Relaxed structures: HfSiC2

One point defect at a time was put into HfSiC2: C vacancy (site 3 of 6); Hf vacancy (site 1 of 3). The perfect cell has 36 atoms. Its lattice was held, and the atoms relaxed.

HfSiC2 (P3m1), relaxed in PBEsol (VASP):
{"group": "P3m1", "cell": {"a": 3.301, "c": 16.494}, "sites": [["C", "1a", 0, 0, 0.3727], ["C", "1a", 0, 0, 0.8906], ["C", "1b", "1/3", "2/3", 0.1872], ["C", "1b", "1/3", "2/3", 0.557], ["C", "1c", "2/3", "1/3", 0.0378], ["C", "1c", "2/3", "1/3", 0.7066], ["Hf", "1a", 0, 0, 0.5039], ["Hf", "1b", "1/3", "2/3", 0.3216], ["Hf", "1c", "2/3", "1/3", 0.8403], ["Si", "1a", 0, 0, 0.0027], ["Si", "1b", "1/3", "2/3", 0.6718], ["Si", "1c", "2/3", "1/3", 0.1539]]}

A neutral C vacancy (site 3 of 6) in HfSiC2 (P3m1), 36-atom cell, relaxed in PBEsol (VASP):
{"group": "P31m", "cell": {"a": 5.718, "c": 16.494}, "sites": [["C", "1a", 0, 0, 0.9617], ["C", "2b", "1/3", "2/3", 0.2898], ["C", "2b", "1/3", "2/3", 0.966], ["C", "3c", 0, 0.3133, 0.113], ["C", "3c", 0, 0.3358, 0.6252], ["C", "3c", 0, 0.6644, 0.8134], ["C", "3c", 0, 0.6666, 0.4383], ["Hf", "1a", 0, 0, 0.1787], ["Hf", "2b", "1/3", "2/3", 0.1568], ["Hf", "3c", 0, 0.3321, 0.4935], ["Hf", "3c", 0, 0.6687, 0.6775], ["Si", "1a", 0, 0, 0.8455], ["Si", "2b", "1/3", "2/3", 0.8479], ["Si", "3c", 0, 0.3274, 0.0001], ["Si", "3c", 0, 0.638, 0.3261]]}

A neutral Hf vacancy (site 1 of 3) in HfSiC2 (P3m1), 36-atom cell, spin-polarized, relaxed in PBEsol (VASP):
{"group": "P31m", "cell": {"a": 5.718, "c": 16.494}, "sites": [["C", "1a", 0, 0, 0.3054], ["C", "1a", 0, 0, 0.9601], ["C", "2b", "1/3", "2/3", 0.2927], ["C", "2b", "1/3", "2/3", 0.9628], ["C", "3c", 0, 0.3163, 0.1094], ["C", "3c", 0, 0.3334, 0.6269], ["C", "3c", 0, 0.6634, 0.4429], ["C", "3c", 0, 0.6656, 0.8127], ["Hf", "2b", "1/3", "2/3", 0.1581], ["Hf", "3c", 0, 0.3318, 0.4956], ["Hf", "3c", 0, 0.6664, 0.678], ["Si", "1a", 0, 0, 0.8448], ["Si", "2b", "1/3", "2/3", 0.8461], ["Si", "3c", 0, 0.328, 0.9976], ["Si", "3c", 0, 0.6622, 0.3276]]}
